Trigonal Hf3NbN3 from first principles

Hf3NbN3 was derived from Hf3ZrN3 (R3m; itself made from Hf4N3 by substitution) by replacing Zr by Nb.

We optimised the atoms and lattice with plane-wave r2SCAN in our DFT code, keeping the symmetry. For comparison we relaxed it with the hybrid HSE06 (our DFT code), PBEsol (our DFT code) and the machine-learned potential SevenNet-0.

Computing times, on virtual CPUs of a shared AMD EPYC server
Method | k-points | One run
r2SCAN (our DFT code) | 13×13×13 | 4.2 min on 1 CPU
PBEsol (our DFT code) | 13×13×13 | 2.6 min on 1 CPU
OFR2 (VASP) | 13×13×13 | not given
r2SCAN+D3(BJ)-ATM (our DFT code) | 13×13×13 | 1.9 min on 1 CPU
HSE06 (our DFT code) | 11×11×11 | 56 s on 16 CPUs
HSEsol (our DFT code) | 11×11×11 | 57 s on 16 CPUs
SevenNet-0 | n/a | under 1 s on 1 CPU
PBEsol+DMFT (w2dynamics) | 12×12×12 | not given
One run is the wall time to compute the 7-atom cell from scratch, at fixed geometry with those k-points, plus any analysis of its bands, orbitals and charges, which differs between methods. DMFT's k-points and times are for primitive cells, which can have fewer atoms, and one run covers its bands and all the iterations of its loop.

HSE06 tends to make a metal's bands too wide and its moments too large, so a GGA is often nearer to measurement. The density of states is a broadened average over interpolated bands, and can be 20% or more from the value at the Fermi level itself.

data_Hf3NbN3
_symmetry_space_group_name_H-M 'R3m'
_symmetry_Int_Tables_number 160
_cell_length_a 3.181
_cell_length_b 3.181
_cell_length_c 31.133
_cell_angle_alpha 90
_cell_angle_beta 90
_cell_angle_gamma 120
loop_
_atom_site_label
_atom_site_fract_x
_atom_site_fract_y
_atom_site_fract_z
N1 0 0 0.4992
N2 0 0 0.0026
N3 0 0 0.9143
Nb1 0 0 0.2052
Hf1 0 0 0.6251
Hf2 0 0 0.375
Hf3 0 0 0.7938

Property | r2SCAN | HSE06 | PBEsol | SevenNet-0
Formation energy (eV/atom) | −1.420 | −1.333 | −1.424 | −1.321
Volume per atom (Å³) | 12.99 | 12.93 | 12.75 | 13.21
Bulk modulus (GPa) | n/a | n/a | n/a | 202
Density of states at E_F (states/eV per atom) | 0.37 | 0.25 | 0.45 | n/a
Highest phonon at Γ (cm⁻¹) | 569 | n/a | 587 | 498

It has no band gap in r2SCAN. It has none in HSE06 or HSEsol either. Dynamical mean-field theory (PBEsol+DMFT in w2dynamics; U = 3.1 eV and J = 0.48 eV on Nb d; a static U of 6 eV on N p) describes the paramagnet at 600 K. Such results depend on U and J, and some true Mott insulators stay metals. The paramagnet is a Fermi liquid. It has a mass enhancement of 1.0 and no large unscreened d moment.

At 0 K, r2SCAN finds no imaginary vibration at the zone centre.